Relaxed structures: Ti2RuCu

Films of Ti2RuCu with (110) faces were cut to different thicknesses. Each has the bulk's composition, and bare surfaces. The in-plane lattice was held at the bulk's, and all atoms relaxed.

Ti2RuCu (P4/mmm), relaxed in r2SCAN (VASP):
{"group": "P4/mmm", "cell": {"a": 3.078, "c": 6.073}, "sites": [["Cu", "1a", 0, 0, 0], ["Ru", "1b", 0, 0, 0.5], ["Ti", "2h", 0.5, 0.5, 0.2506]]}

The (110) surface of Ti2RuCu (P4/mmm), 4.3 Å film, relaxed in r2SCAN (VASP):
8
Lattice="6.0724 0 0 0 4.3526 0 0 0 15.1599" pbc="T T F"
Ti 1.622 0 6.499
Ti 4.45 0 6.499
Ru 3.036 2.176 6.63
Cu 0 2.176 6.725
Cu 0 0 8.435
Ru 3.036 0 8.529
Ti 1.622 2.176 8.661
Ti 4.45 2.176 8.661

The (110) surface of Ti2RuCu (P4/mmm), 4.3 Å film, relaxed in PBEsol (GPAW):
8
Lattice="6.0285 0 0 0 4.3202 0 0 0 15.1599" pbc="T T F"
Ti 1.606 0 6.499
Ti 4.422 0 6.499
Ru 3.014 2.16 6.636
Cu 0 2.16 6.721
Cu 0 0 8.438
Ru 3.014 0 8.524
Ti 1.606 2.16 8.661
Ti 4.422 2.16 8.661

The (110) surface of Ti2RuCu (P4/mmm), 6.5 Å film, relaxed in r2SCAN (VASP):
12
Lattice="6.0724 0 0 0 4.3526 0 0 0 17.3198" pbc="T T F"
Ti 1.629 0 6.456
Ti 4.443 0 6.456
Cu 0 2.176 6.644
Ru 3.036 2.176 6.624
Cu 0 0 8.66
Ru 3.036 0 8.66
Ti 1.552 2.176 8.66
Ti 4.52 2.176 8.66
Cu 0 2.176 10.675
Ru 3.036 2.176 10.696
Ti 1.629 0 10.864
Ti 4.443 0 10.864

The (110) surface of Ti2RuCu (P4/mmm), 6.5 Å film, relaxed in PBEsol (GPAW):
12
Lattice="6.0285 0 0 0 4.3202 0 0 0 17.3198" pbc="T T F"
Ti 1.615 0 6.479
Ti 4.414 0 6.479
Cu 0 2.16 6.641
Ru 3.014 2.16 6.629
Cu 0 0 8.66
Ru 3.014 0 8.66
Ti 1.536 2.16 8.66
Ti 4.492 2.16 8.66
Cu 0 2.16 10.679
Ru 3.014 2.16 10.691
Ti 1.615 0 10.841
Ti 4.414 0 10.841

The (110) surface of Ti2RuCu (P4/mmm), 8.6 Å film, relaxed in r2SCAN (VASP):
16
Lattice="6.0724 0 0 0 4.3526 0 0 0 19.4796" pbc="T T F"
Ti 1.636 0 6.397
Ti 4.436 0 6.397
Cu 0 2.176 6.636
Ru 3.036 2.176 6.639
Cu 0 0 8.442
Ru 3.036 0 8.648
Ti 1.528 2.176 8.658
Ti 4.545 2.176 8.658
Ti 1.528 0 10.822
Ti 4.545 0 10.822
Ru 3.036 2.176 10.832
Cu 0 2.176 11.037
Cu 0 0 12.844
Ru 3.036 0 12.84
Ti 1.636 2.176 13.083
Ti 4.436 2.176 13.083

The (110) surface of Ti2RuCu (P4/mmm), 8.6 Å film, relaxed in PBEsol (GPAW):
16
Lattice="6.0285 0 0 0 4.3202 0 0 0 19.4796" pbc="T T F"
Ti 1.623 0 6.427
Ti 4.406 0 6.427
Cu 0 2.16 6.644
Ru 3.014 2.16 6.649
Cu 0 0 8.463
Ru 3.014 0 8.654
Ti 1.516 2.16 8.672
Ti 4.513 2.16 8.672
Ti 1.516 0 10.808
Ti 4.513 0 10.808
Ru 3.014 2.16 10.826
Cu 0 2.16 11.017
Cu 0 0 12.836
Ru 3.014 0 12.831
Ti 1.623 2.16 13.053
Ti 4.406 2.16 13.053
